Relaxed structures: CoVS4

In CoVS4, every S atom was replaced by Se or Te. Each began in the structure of CoVS4, and the atoms and the lattice relaxed within its symmetry.

CoVS4 (Cmmm), unstable to distortion according to a learned potential, relaxed in PW91 (SIESTA):
{"group": "Cmmm", "cell": {"a": 7.594, "b": 7.728, "c": 3.364}, "sites": [["Co", "2a", 0, 0, 0], ["S", "4h", 0.193, 0, 0.5], ["S", "4i", 0, 0.2945, 0], ["V", "2c", 0, 0.5, 0.5]]}

CoVSe4 (Cmmm), unstable to distortion according to a learned potential, relaxed in PW91 (SIESTA):
{"group": "Cmmm", "cell": {"a": 8.071, "b": 8.209, "c": 3.561}, "sites": [["Co", "2a", 0, 0, 0], ["Se", "4h", 0.1951, 0, 0.5], ["Se", "4i", 0, 0.2943, 0], ["V", "2c", 0, 0.5, 0.5]]}

CoVTe4 (Cmmm), unstable to distortion according to a learned potential, relaxed in PW91 (SIESTA):
{"group": "Cmmm", "cell": {"a": 8.683, "b": 8.838, "c": 3.866}, "sites": [["Co", "2a", 0, 0, 0], ["Te", "4h", 0.1953, 0, 0.5], ["Te", "4i", 0, 0.2926, 0], ["V", "2c", 0, 0.5, 0.5]]}

CoVSe4 (Cmmm), held on the lattice of CoVS4, relaxed in LDA (VASP):
{"group": "Cmmm", "cell": {"a": 7.419, "b": 7.56, "c": 3.282}, "sites": [["Co", "2a", 0, 0, 0], ["Se", "4h", 0.1981, 0, 0.5], ["Se", "4i", 0, 0.2877, 0], ["V", "2c", 0, 0.5, 0.5]]}

CoVSe4 (Cmmm), held on the lattice of CoVS4, relaxed in PW91 (SIESTA):
{"group": "Cmmm", "cell": {"a": 7.594, "b": 7.728, "c": 3.364}, "sites": [["Co", "2a", 0, 0, 0], ["Se", "4h", 0.1986, 0, 0.5], ["Se", "4i", 0, 0.289, 0], ["V", "2c", 0, 0.5, 0.5]]}
